Computed properties of Lu6AsS4 (Cmcm)

Lu6AsS4 was built from Sc6AsS4 (Cmcm) by replacing Sc by Lu.

We optimised the atoms and lattice with plane-wave PBEsol, keeping the symmetry. We then ran the hybrid HSE06 on the result. For comparison we relaxed it with the machine-learned potential SevenNet-l3i5 and r2SCAN.

Computing times, on virtual CPUs of a shared AMD EPYC server
Method | k-points | One run
PBEsol | 9×9×2 | 2.1 min on 2 CPUs
r2SCAN | 9×9×2 | 50 s on 4 CPUs
HSE06 | 9×9×2 | 2.7 min on 16 CPUs
HSEsol | 9×9×2 | 1.7 min on 16 CPUs
SevenNet-l3i5 | n/a | under 1 s on 1 CPU
One run is the wall time to compute the 22-atom cell from scratch, at fixed geometry with those k-points, plus any analysis of its bands, orbitals and charges, which differs between methods.

The formation energy's elemental references include the S8 molecule. HSE06 tends to make a metal's bands too wide and its moments too large, so a GGA is often nearer to measurement. The density of states is a broadened average over interpolated bands, and can be 20% or more from the value at the Fermi level itself.

Formation energy (eV/atom): PBEsol gives −1.687, SevenNet-l3i5 gives −1.608, r2SCAN gives −1.817
Volume per atom (Å³): PBEsol gives 19.89, SevenNet-l3i5 gives 20.90, r2SCAN gives 20.55
Bulk modulus (GPa): r2SCAN gives 96
Density of states within 0.4 eV of E_F (states/eV per atom): PBEsol gives 0.50, HSE06 gives 0.39, r2SCAN gives 0.47
Shear modulus (GPa): r2SCAN gives 47
Debye temperature from elasticity (K): r2SCAN gives 273

It has no band gap in PBEsol, and the states at the Fermi level are mainly Lu d. It has none in HSE06 or HSEsol either.

At 0 K, PBEsol finds almost no stiffness against one strain.

data_Lu6AsS4
_symmetry_space_group_name_H-M 'Cmcm'
_symmetry_Int_Tables_number 63
_cell_length_a 3.736
_cell_length_b 12.26
_cell_length_c 19.11
_cell_angle_alpha 90
_cell_angle_beta 90
_cell_angle_gamma 90
loop_
_atom_site_label
_atom_site_fract_x
_atom_site_fract_y
_atom_site_fract_z
S1 0 0.0832 0.6245
S2 0 0.6421 0.0379
Lu1 0 0 0
Lu2 0 0.1586 0.75
Lu3 0 0.2742 0.0921
Lu4 0 0.5553 0.1647
As1 0 0.175 0.25